Relaxed structures: C26H26S2

Hydrostatic pressure was applied to C26H26S2. The atoms and the lattice relaxed at each pressure.

C26H26S2 (P-1), relaxed in r2SCAN+D3(BJ) (our DFT code):
{"group": "P-1", "cell": {"a": 4.499, "b": 9.215, "c": 12.274, "alpha": 90.48, "beta": 100.31, "gamma": 101.1}, "sites": [["C", "2i", 0.0123, 0.579, 0.6012], ["C", "2i", 0.0374, 0.939, 0.2057], ["C", "2i", 0.0623, 0.693, 0.9387], ["C", "2i", 0.0987, 0.1859, 0.1116], ["C", "2i", 0.117, 0.9351, 0.8414], ["C", "2i", 0.1745, 0.1698, 0.7389], ["C", "2i", 0.1878, 0.5571, 0.4248], ["C", "2i", 0.1968, 0.6341, 0.5261], ["C", "2i", 0.226, 0.1319, 0.6349], ["C", "2i", 0.3342, 0.3049, 0.7918], ["C", "2i", 0.398, 0.6375, 0.3603], ["C", "2i", 0.4384, 0.2271, 0.5864], ["C", "2i", 0.4552, 0.5996, 0.2568], ["H", "2i", 0.0213, 0.6397, 0.678], ["H", "2i", 0.0968, 0.3943, 0.0298], ["H", "2i", 0.1043, 0.0276, 0.5934], ["H", "2i", 0.112, 0.8827, 0.1398], ["H", "2i", 0.1647, 0.6412, 0.8781], ["H", "2i", 0.2007, 0.1373, 0.049], ["H", "2i", 0.2101, 0.8871, 0.776], ["H", "2i", 0.245, 0.9865, 0.2655], ["H", "2i", 0.2476, 0.7376, 0.0078], ["H", "2i", 0.289, 0.3349, 0.872], ["H", "2i", 0.2916, 0.2334, 0.1778], ["H", "2i", 0.3167, 0.981, 0.9056], ["H", "2i", 0.3346, 0.4956, 0.2146], ["S", "2i", 0.4604, 0.8023, 0.5416]]}

C26H26S2 (P-1), relaxed in rVV10 (our DFT code):
{"group": "P-1", "cell": {"a": 4.503, "b": 9.193, "c": 12.259, "alpha": 91.44, "beta": 100.43, "gamma": 100.93}, "sites": [["C", "2i", 0.0139, 0.581, 0.6025], ["C", "2i", 0.037, 0.9381, 0.2045], ["C", "2i", 0.0682, 0.6929, 0.9403], ["C", "2i", 0.0958, 0.1863, 0.1107], ["C", "2i", 0.1197, 0.9357, 0.8428], ["C", "2i", 0.1739, 0.1709, 0.7399], ["C", "2i", 0.1882, 0.5565, 0.4245], ["C", "2i", 0.1984, 0.6353, 0.5271], ["C", "2i", 0.2241, 0.1314, 0.6346], ["C", "2i", 0.3351, 0.3081, 0.7936], ["C", "2i", 0.3984, 0.6363, 0.3598], ["C", "2i", 0.4361, 0.2266, 0.5861], ["C", "2i", 0.4544, 0.5964, 0.2552], ["H", "2i", 0.0245, 0.6432, 0.6804], ["H", "2i", 0.0904, 0.3943, 0.0277], ["H", "2i", 0.1017, 0.0255, 0.5924], ["H", "2i", 0.1115, 0.8804, 0.1377], ["H", "2i", 0.1702, 0.6391, 0.8789], ["H", "2i", 0.1991, 0.1365, 0.0477], ["H", "2i", 0.2132, 0.8862, 0.7766], ["H", "2i", 0.2468, 0.9866, 0.265], ["H", "2i", 0.2558, 0.7393, 0.01], ["H", "2i", 0.2901, 0.2357, 0.1778], ["H", "2i", 0.2918, 0.3399, 0.8747], ["H", "2i", 0.3213, 0.9826, 0.908], ["H", "2i", 0.3324, 0.491, 0.2122], ["S", "2i", 0.4646, 0.8055, 0.5437]]}

C26H26S2 (P-1), at 1 GPa, relaxed in r2SCAN+D3(BJ) (our DFT code):
{"group": "P-1", "cell": {"a": 4.355, "b": 9.072, "c": 11.928, "alpha": 92.03, "beta": 100.2, "gamma": 99.98}, "sites": [["C", "2i", 0.0102, 0.5818, 0.6049], ["C", "2i", 0.0508, 0.939, 0.2009], ["C", "2i", 0.0772, 0.688, 0.937], ["C", "2i", 0.0981, 0.1911, 0.1123], ["C", "2i", 0.1169, 0.9338, 0.8427], ["C", "2i", 0.1599, 0.1713, 0.7428], ["C", "2i", 0.1922, 0.5562, 0.4234], ["C", "2i", 0.1992, 0.636, 0.5283], ["C", "2i", 0.2136, 0.1309, 0.6354], ["C", "2i", 0.3201, 0.3089, 0.7983], ["C", "2i", 0.4064, 0.636, 0.3579], ["C", "2i", 0.429, 0.2263, 0.5862], ["C", "2i", 0.4664, 0.5954, 0.2511], ["H", "2i", 0.0172, 0.6445, 0.6844], ["H", "2i", 0.0803, 0.4004, 0.0308], ["H", "2i", 0.0917, 0.0244, 0.5923], ["H", "2i", 0.126, 0.883, 0.1308], ["H", "2i", 0.1832, 0.6354, 0.8733], ["H", "2i", 0.2079, 0.144, 0.0471], ["H", "2i", 0.214, 0.8875, 0.7734], ["H", "2i", 0.2657, 0.9863, 0.2621], ["H", "2i", 0.2686, 0.7345, 0.0078], ["H", "2i", 0.2728, 0.3408, 0.881], ["H", "2i", 0.2943, 0.2395, 0.1816], ["H", "2i", 0.3227, 0.9792, 0.9093], ["H", "2i", 0.3454, 0.4894, 0.2072], ["S", "2i", 0.4661, 0.806, 0.5456]]}

C26H26S2 (P-1), at 1 GPa, relaxed in rVV10 (our DFT code):
{"group": "P-1", "cell": {"a": 4.366, "b": 9.097, "c": 11.943, "alpha": 92.79, "beta": 100.11, "gamma": 99.77}, "sites": [["C", "2i", 0.0115, 0.5823, 0.6061], ["C", "2i", 0.049, 0.9389, 0.2004], ["C", "2i", 0.0837, 0.6884, 0.938], ["C", "2i", 0.0944, 0.1914, 0.1117], ["C", "2i", 0.12, 0.9337, 0.8431], ["C", "2i", 0.161, 0.1718, 0.7435], ["C", "2i", 0.1922, 0.5559, 0.4231], ["C", "2i", 0.2, 0.6361, 0.5292], ["C", "2i", 0.2131, 0.1312, 0.6349], ["C", "2i", 0.3214, 0.3103, 0.7998], ["C", "2i", 0.4063, 0.6355, 0.3574], ["C", "2i", 0.428, 0.2264, 0.5857], ["C", "2i", 0.4655, 0.5942, 0.2497], ["H", "2i", 0.0203, 0.6453, 0.6868], ["H", "2i", 0.0729, 0.3997, 0.0289], ["H", "2i", 0.0912, 0.024, 0.5909], ["H", "2i", 0.1249, 0.8821, 0.1295], ["H", "2i", 0.1891, 0.634, 0.8736], ["H", "2i", 0.2053, 0.1434, 0.046], ["H", "2i", 0.2173, 0.8864, 0.773], ["H", "2i", 0.2649, 0.9871, 0.262], ["H", "2i", 0.2755, 0.3432, 0.8834], ["H", "2i", 0.2766, 0.7364, 0.0089], ["H", "2i", 0.2912, 0.2415, 0.1815], ["H", "2i", 0.3267, 0.9802, 0.9102], ["H", "2i", 0.3437, 0.4877, 0.2047], ["S", "2i", 0.4688, 0.8072, 0.5479]]}

C26H26S2 (P-1), at 1 GPa, relaxed in HSE06+D3(BJ) (our DFT code):
{"group": "P-1", "cell": {"a": 4.379, "b": 9.079, "c": 11.932, "alpha": 92.0, "beta": 100.05, "gamma": 100.14}, "sites": [["C", "2i", 0.0092, 0.5816, 0.6042], ["C", "2i", 0.047, 0.9396, 0.2018], ["C", "2i", 0.076, 0.6883, 0.9365], ["C", "2i", 0.0968, 0.1911, 0.1127], ["C", "2i", 0.1175, 0.9336, 0.8423], ["C", "2i", 0.1636, 0.1705, 0.7421], ["C", "2i", 0.1922, 0.5558, 0.4237], ["C", "2i", 0.1981, 0.6357, 0.528], ["C", "2i", 0.2171, 0.1313, 0.6349], ["C", "2i", 0.3212, 0.3081, 0.7972], ["C", "2i", 0.4063, 0.6358, 0.3583], ["C", "2i", 0.4312, 0.2268, 0.5859], ["C", "2i", 0.4668, 0.596, 0.2518], ["H", "2i", 0.016, 0.6444, 0.6835], ["H", "2i", 0.0814, 0.4003, 0.0314], ["H", "2i", 0.0969, 0.0249, 0.5917], ["H", "2i", 0.1223, 0.8833, 0.132], ["H", "2i", 0.1816, 0.6358, 0.8728], ["H", "2i", 0.2061, 0.1441, 0.0475], ["H", "2i", 0.2145, 0.8872, 0.7732], ["H", "2i", 0.2606, 0.9867, 0.2629], ["H", "2i", 0.266, 0.7344, 0.0073], ["H", "2i", 0.274, 0.3398, 0.88], ["H", "2i", 0.2918, 0.2397, 0.1817], ["H", "2i", 0.3216, 0.9791, 0.9088], ["H", "2i", 0.3468, 0.4902, 0.2077], ["S", "2i", 0.4638, 0.8052, 0.5454]]}

C26H26S2 (P-1), at 2 GPa, relaxed in r2SCAN+D3(BJ) (our DFT code):
{"group": "P-1", "cell": {"a": 4.265, "b": 8.987, "c": 11.721, "alpha": 92.87, "beta": 100.39, "gamma": 99.39}, "sites": [["C", "2i", 0.0091, 0.5837, 0.6071], ["C", "2i", 0.0591, 0.9386, 0.1982], ["C", "2i", 0.0856, 0.6855, 0.936], ["C", "2i", 0.0988, 0.1937, 0.1127], ["C", "2i", 0.1164, 0.9333, 0.8436], ["C", "2i", 0.1512, 0.1725, 0.7451], ["C", "2i", 0.195, 0.5556, 0.4227], ["C", "2i", 0.2007, 0.6374, 0.5296], ["C", "2i", 0.2055, 0.1303, 0.6357], ["C", "2i", 0.3111, 0.3121, 0.8019], ["C", "2i", 0.4116, 0.6351, 0.3566], ["C", "2i", 0.4232, 0.2253, 0.5861], ["C", "2i", 0.4729, 0.5925, 0.2479], ["H", "2i", 0.0147, 0.6479, 0.6881], ["H", "2i", 0.071, 0.4039, 0.0314], ["H", "2i", 0.0835, 0.0223, 0.5918], ["H", "2i", 0.1345, 0.8826, 0.1257], ["H", "2i", 0.1937, 0.6324, 0.8706], ["H", "2i", 0.2133, 0.1476, 0.046], ["H", "2i", 0.2157, 0.888, 0.7721], ["H", "2i", 0.2623, 0.3457, 0.886], ["H", "2i", 0.2791, 0.986, 0.2605], ["H", "2i", 0.2811, 0.7333, 0.0082], ["H", "2i", 0.2977, 0.2426, 0.1842], ["H", "2i", 0.3265, 0.9786, 0.9119], ["H", "2i", 0.3516, 0.4849, 0.2031], ["S", "2i", 0.4696, 0.8088, 0.5479]]}

C26H26S2 (P-1), at 2 GPa, relaxed in rVV10 (VASP):
{"group": "P-1", "cell": {"a": 4.264, "b": 9.011, "c": 11.708, "alpha": 93.58, "beta": 100.39, "gamma": 99.07}, "sites": [["C", "2i", 0.0097, 0.5845, 0.6084], ["C", "2i", 0.06, 0.9385, 0.1973], ["C", "2i", 0.0926, 0.6851, 0.9365], ["C", "2i", 0.096, 0.1945, 0.1123], ["C", "2i", 0.1182, 0.9333, 0.8443], ["C", "2i", 0.15, 0.173, 0.7462], ["C", "2i", 0.1956, 0.5552, 0.4222], ["C", "2i", 0.2016, 0.6378, 0.5305], ["C", "2i", 0.204, 0.1304, 0.6354], ["C", "2i", 0.3101, 0.3135, 0.804], ["C", "2i", 0.4125, 0.6344, 0.3559], ["C", "2i", 0.4213, 0.2255, 0.5856], ["C", "2i", 0.4743, 0.5909, 0.2461], ["H", "2i", 0.0164, 0.6491, 0.6906], ["H", "2i", 0.063, 0.4041, 0.0301], ["H", "2i", 0.0823, 0.0217, 0.5907], ["H", "2i", 0.1368, 0.882, 0.1239], ["H", "2i", 0.2006, 0.6306, 0.8702], ["H", "2i", 0.2125, 0.1481, 0.0449], ["H", "2i", 0.2188, 0.8873, 0.7719], ["H", "2i", 0.262, 0.3481, 0.889], ["H", "2i", 0.2814, 0.9868, 0.2603], ["H", "2i", 0.29, 0.7341, 0.0091], ["H", "2i", 0.2955, 0.2449, 0.1846], ["H", "2i", 0.3293, 0.9795, 0.9135], ["H", "2i", 0.3528, 0.483, 0.2003], ["S", "2i", 0.472, 0.81, 0.5502]]}

C26H26S2 (P-1), at 3 GPa, relaxed in r2SCAN+D3(BJ) (our DFT code):
{"group": "P-1", "cell": {"a": 4.2, "b": 8.938, "c": 11.54, "alpha": 83.51, "beta": 79.64, "gamma": 80.96}, "sites": [["C", "2i", 0.0084, 0.1972, 0.8868], ["C", "2i", 0.0608, 0.3653, 0.3553], ["C", "2i", 0.128, 0.9393, 0.8042], ["C", "2i", 0.151, 0.3184, 0.9349], ["C", "2i", 0.1675, 0.2247, 0.4136], ["C", "2i", 0.2245, 0.5553, 0.5779], ["C", "2i", 0.2351, 0.4091, 0.2457], ["C", "2i", 0.267, 0.0682, 0.8447], ["C", "2i", 0.329, 0.6383, 0.4697], ["C", "2i", 0.3971, 0.8277, 0.7475], ["C", "2i", 0.3983, 0.415, 0.6083], ["C", "2i", 0.4366, 0.1291, 0.3634], ["C", "2i", 0.498, 0.6867, 0.8049], ["H", "2i", 0.022, 0.1162, 0.1216], ["H", "2i", 0.033, 0.0129, 0.2588], ["H", "2i", 0.0379, 0.591, 0.0333], ["H", "2i", 0.1188, 0.7541, 0.1866], ["H", "2i", 0.1599, 0.5178, 0.2007], ["H", "2i", 0.178, 0.8472, 0.0453], ["H", "2i", 0.2747, 0.2707, 0.0087], ["H", "2i", 0.3194, 0.3501, 0.6902], ["H", "2i", 0.3291, 0.3705, 0.8681], ["H", "2i", 0.3619, 0.6521, 0.8899], ["H", "2i", 0.41, 0.0231, 0.9145], ["H", "2i", 0.4418, 0.112, 0.7715], ["H", "2i", 0.4862, 0.9801, 0.5925], ["S", "2i", 0.0781, 0.8109, 0.4507]]}

C26H26S2 (P-1), at 3 GPa, relaxed in rVV10 (VASP):
{"group": "P-1", "cell": {"a": 4.201, "b": 8.972, "c": 11.55, "alpha": 82.91, "beta": 79.68, "gamma": 81.23}, "sites": [["C", "2i", 0.0128, 0.1971, 0.8874], ["C", "2i", 0.0616, 0.3658, 0.355], ["C", "2i", 0.1276, 0.9388, 0.8049], ["C", "2i", 0.159, 0.3176, 0.9358], ["C", "2i", 0.1684, 0.2246, 0.4142], ["C", "2i", 0.2237, 0.555, 0.5782], ["C", "2i", 0.2366, 0.4105, 0.2442], ["C", "2i", 0.2701, 0.0676, 0.8454], ["C", "2i", 0.3289, 0.6386, 0.4689], ["C", "2i", 0.395, 0.8268, 0.748], ["C", "2i", 0.3982, 0.4144, 0.6096], ["C", "2i", 0.4374, 0.1295, 0.3639], ["C", "2i", 0.4959, 0.6851, 0.8064], ["H", "2i", 0.0242, 0.1172, 0.1203], ["H", "2i", 0.0295, 0.5921, 0.0313], ["H", "2i", 0.034, 0.0128, 0.2589], ["H", "2i", 0.1144, 0.7528, 0.1867], ["H", "2i", 0.162, 0.5195, 0.1982], ["H", "2i", 0.1759, 0.8479, 0.0443], ["H", "2i", 0.2849, 0.2683, 0.0098], ["H", "2i", 0.3201, 0.3489, 0.6925], ["H", "2i", 0.3371, 0.3712, 0.8683], ["H", "2i", 0.3601, 0.6495, 0.8922], ["H", "2i", 0.4136, 0.0217, 0.916], ["H", "2i", 0.4466, 0.1122, 0.7717], ["H", "2i", 0.4863, 0.9803, 0.5911], ["S", "2i", 0.0775, 0.8118, 0.4487]]}

C26H26S2 (P-1), at 4 GPa, relaxed in rVV10 (our DFT code):
{"group": "P-1", "cell": {"a": 4.164, "b": 8.929, "c": 11.462, "alpha": 82.68, "beta": 79.89, "gamma": 81.42}, "sites": [["C", "2i", 0.0131, 0.1979, 0.8867], ["C", "2i", 0.0629, 0.3659, 0.3545], ["C", "2i", 0.1236, 0.9386, 0.8054], ["C", "2i", 0.162, 0.3181, 0.9357], ["C", "2i", 0.1704, 0.224, 0.4144], ["C", "2i", 0.2232, 0.5551, 0.5785], ["C", "2i", 0.2383, 0.4113, 0.243], ["C", "2i", 0.2702, 0.0678, 0.845], ["C", "2i", 0.3281, 0.6391, 0.4681], ["C", "2i", 0.3916, 0.8263, 0.7487], ["C", "2i", 0.398, 0.4138, 0.6106], ["C", "2i", 0.4402, 0.1289, 0.3639], ["C", "2i", 0.4933, 0.6841, 0.8077], ["H", "2i", 0.0263, 0.5915, 0.0307], ["H", "2i", 0.0283, 0.1176, 0.1187], ["H", "2i", 0.0406, 0.0133, 0.2587], ["H", "2i", 0.1149, 0.7513, 0.1882], ["H", "2i", 0.1628, 0.5209, 0.1965], ["H", "2i", 0.1774, 0.8472, 0.0445], ["H", "2i", 0.2899, 0.2677, 0.01], ["H", "2i", 0.3195, 0.348, 0.6944], ["H", "2i", 0.341, 0.3726, 0.8677], ["H", "2i", 0.3568, 0.6479, 0.894], ["H", "2i", 0.4163, 0.0222, 0.9161], ["H", "2i", 0.4471, 0.1125, 0.7703], ["H", "2i", 0.483, 0.9816, 0.5908], ["S", "2i", 0.076, 0.8132, 0.4473]]}
